Relaxed structures: Fe5Co7Pt2

One point defect at a time was put into Fe5Co7Pt2: Co-on-Fe antisite (next to 8 Co); Fe-on-Co antisite (next to 6 Co, 7 Fe and 1 Pt). The perfect cell has 28 atoms. Its lattice was held, and the atoms relaxed.

A neutral Co-on-Fe antisite (next to 8 Co) in Fe5Co7Pt2 (C2/m), 28-atom cell, spin-polarized, relaxed in r2SCAN:
{"group": "P-1", "cell": {"a": 6.445, "b": 7.1, "c": 8.143, "alpha": 73.34, "beta": 71.59, "gamma": 79.35}, "sites": [["Co", "1a", 0, 0, 0], ["Co", "2i", 0.0668, 0.3366, 0.8995], ["Co", "2i", 0.0684, 0.337, 0.3982], ["Co", "2i", 0.2113, 0.0607, 0.683], ["Co", "2i", 0.2113, 0.0607, 0.181], ["Co", "2i", 0.3506, 0.8008, 0.9621], ["Co", "2i", 0.3524, 0.7981, 0.4624], ["Co", "2i", 0.4995, 0.4988, 0.2511], ["Fe", "1b", 0, 0, 0.5], ["Fe", "2i", 0.1407, 0.7123, 0.7861], ["Fe", "2i", 0.1408, 0.7127, 0.2873], ["Fe", "2i", 0.4279, 0.143, 0.3574], ["Fe", "2i", 0.4295, 0.1443, 0.8566], ["Pt", "2i", 0.2813, 0.4269, 0.5735], ["Pt", "2i", 0.2843, 0.4268, 0.0717]]}

A neutral Co-on-Fe antisite (next to 8 Co) in Fe5Co7Pt2 (C2/m), 28-atom cell, spin-polarized, relaxed in PBEsol (doubtful: it relaxed to a cell whose proportions differ from the given one's by over 8%):
{"group": "P-1", "cell": {"a": 6.366, "b": 6.999, "c": 8.055, "alpha": 73.27, "beta": 71.56, "gamma": 79.17}, "sites": [["Co", "1a", 0, 0, 0], ["Co", "2i", 0.0534, 0.3239, 0.908], ["Co", "2i", 0.0757, 0.3301, 0.3972], ["Co", "2i", 0.2081, 0.0576, 0.6826], ["Co", "2i", 0.2107, 0.0581, 0.1834], ["Co", "2i", 0.3486, 0.8053, 0.9608], ["Co", "2i", 0.351, 0.7978, 0.4629], ["Co", "2i", 0.4882, 0.4894, 0.2588], ["Fe", "1b", 0, 0, 0.5], ["Fe", "2i", 0.1392, 0.7043, 0.2915], ["Fe", "2i", 0.1414, 0.702, 0.7861], ["Fe", "2i", 0.428, 0.1525, 0.8551], ["Fe", "2i", 0.4318, 0.1402, 0.3565], ["Pt", "2i", 0.2745, 0.4263, 0.5842], ["Pt", "2i", 0.2862, 0.4266, 0.0627]]}

A neutral Fe-on-Co antisite (next to 6 Co, 7 Fe and 1 Pt) in Fe5Co7Pt2 (C2/m), 28-atom cell, spin-polarized, relaxed in r2SCAN:
28
Lattice="-6.1155 2.0356 -0.0116 0.6919 -2.0356 6.7665 0 8.1425 0" pbc="T T T"
Fe -6.112 4.069 -0.006
Fe 0 6.108 0.003
Co -4.771 2.035 0.414
Co -4.771 6.108 0.416
Fe -3.398 4.072 0.962
Fe -3.397 8.143 0.959
Co -2.018 2.036 1.347
Co -2.012 6.109 1.36
Fe -0.66 0.001 1.934
Fe -0.654 4.072 1.946
Co -5.468 4.07 2.287
Co -5.463 8.147 2.275
Pt -4.081 2.037 2.888
Pt -4.089 6.106 2.887
Co -2.707 4.075 3.377
Co -2.711 8.139 3.377
Pt -1.345 2.033 3.865
Pt -1.334 6.108 3.869
Co 0.046 -0.004 4.483
Co 0.042 4.073 4.477
Fe -4.754 4.072 4.82
Fe -4.763 8.14 4.824
Co -3.414 2.035 5.393
Co -3.41 6.105 5.398
Fe -2.033 -0.011 5.793
Fe -2.036 4.082 5.795
Fe -0.66 2.036 6.317
Co -0.65 6.106 6.342

A neutral Fe-on-Co antisite (next to 6 Co, 7 Fe and 1 Pt) in Fe5Co7Pt2 (C2/m), 28-atom cell, spin-polarized, relaxed in PBEsol (doubtful: it relaxed to a cell whose proportions differ from the given one's by over 8%):
28
Lattice="-6.0395 2.0137 -0.0199 0.6926 -2.0139 6.6666 0.0002 8.0553 -0.0002" pbc="T T T"
Fe 0 2.018 0.006
Fe -0.004 6.039 0.004
Co -4.731 2.014 0.377
Co -4.725 6.042 0.382
Fe -3.342 4.027 0.957
Fe -3.345 8.057 0.965
Co -1.979 2.01 1.313
Co -1.971 6.045 1.317
Fe -0.637 0.001 1.97
Fe -0.64 4.026 1.97
Co -5.411 4.031 2.177
Co -5.417 8.05 2.177
Pt -4.056 2.013 2.834
Pt -4.037 6.041 2.838
Co -2.667 0.009 3.32
Co -2.671 4.017 3.312
Pt -1.291 2.014 3.815
Pt -1.312 6.04 3.816
Co 0.07 -0.013 4.481
Co 0.073 4.04 4.47
Fe -4.7 4.027 4.684
Fe -4.701 8.056 4.68
Co -3.372 2.014 5.322
Co -3.379 6.042 5.336
Fe -2.008 -0.009 5.686
Fe -2.007 4.038 5.682
Fe -0.635 2.014 6.247
Co -0.614 6.042 6.269
